Relaxed structures: TaSiAs

In strained TaSiAs, one Si atom in 8 was replaced by Ga or Ge. All runs used one cell of 24 atoms, in which the atoms and the lattice normal to the strained plane relaxed.

TaSiAs (P4/nmm), under +1% of biaxial strain in the (001) plane, relaxed in PBEsol (VASP):
{"group": "P4/nmm", "origin": 2, "cell": {"a": 3.516, "c": 7.804}, "sites": [["As", "2c", 0.25, 0.25, 0.6114], ["Si", "2a", 0.25, 0.75, 0], ["Ta", "2c", 0.25, 0.25, 0.2552]]}

Ga substituting for Si in TaSiAs (P4/nmm), under +1% of biaxial strain in the (001) plane, 1 in 8, relaxed in PBEsol (VASP):
{"group": "I-4m2", "cell": {"a": 7.033, "c": 15.665}, "sites": [["As", "8i", 0, 0.249, 0.1937], ["As", "8i", 0, 0.2494, 0.6948], ["Ga", "2a", 0, 0, 0], ["Si", "2b", 0, 0, 0.5], ["Si", "4f", 0, 0.5, 0.5003], ["Si", "8g", 0.2498, 0.2498, 0.5], ["Ta", "8i", 0, 0.2501, 0.3722], ["Ta", "8i", 0, 0.2539, 0.8711]]}

Ge substituting for Si in TaSiAs (P4/nmm), under +1% of biaxial strain in the (001) plane, 1 in 8, relaxed in PBEsol (VASP):
{"group": "I-4m2", "cell": {"a": 7.033, "c": 15.637}, "sites": [["As", "8i", 0, 0.2496, 0.1943], ["As", "8i", 0, 0.2499, 0.6948], ["Ge", "2a", 0, 0, 0], ["Si", "2b", 0, 0, 0.5], ["Si", "4f", 0, 0.5, 0.0001], ["Si", "8g", 0.2472, 0.2472, 0.5], ["Ta", "8i", 0, 0.2499, 0.3722], ["Ta", "8i", 0, 0.2523, 0.8719]]}
